Tetragonal Ca2BiTaO6 from first principles

Ca2BiTaO6 was derived from Sr2BiTaO6 (P4/mmm; itself made from BaTiO3 by substitution) by replacing Sr by Ca.

Structure relaxed by LDA in the program VASP. Relaxed separately: the machine-learned potential SevenNet-0.

Computing times, on virtual CPUs of a shared server
Method | k-points | One run
LDA (VASP) | 8×8×4 | 3.4 min on 1 CPU
r2SCAN (VASP) | 8×8×4 | 4.4 min on 2 CPUs
SevenNet-0 | n/a | under 1 s on 1 CPU
One run is the wall time to compute the 10-atom cell from scratch, at fixed geometry with those k-points, plus any analysis of its bands, orbitals and charges, which differs between methods.

A machine-learned potential finds that this structure, once disturbed, distorts and gains at least 345 meV per atom. The density of states is a broadened average over interpolated bands, and can be 20% or more from the value at the Fermi level itself.

The crystal is tetragonal (P4/mmm). Its primitive cell in fractional coordinates:
a, b, c = 4.16, 4.16, 8.305 Å; α, β, γ = 90°, 90°, 90°
O 0 0 0.2295
O 0.5 0 0
O 0 0.5 0
O 0 0 0.7705
O 0.5 0 0.5
O 0 0.5 0.5
Ca 0.5 0.5 0.2497
Ca 0.5 0.5 0.7503
Ta 0 0 0
Bi 0 0 0.5

At 0 K, local-orbital LDA in the program SIESTA finds it unstable, with imaginary vibration at the zone centre (down to 269i cm⁻¹).

Formation energy (eV/atom): LDA gives −2.483, SevenNet-0 gives −2.195
Volume per atom (Å³): LDA gives 14.37, SevenNet-0 gives 15.06
Density of states at E_F (states/eV per atom): LDA gives 0.12
Highest phonon at Γ (cm⁻¹): SevenNet-0 gives 768

It has no band gap in LDA, and the states at the Fermi level are mainly Ta d and O p.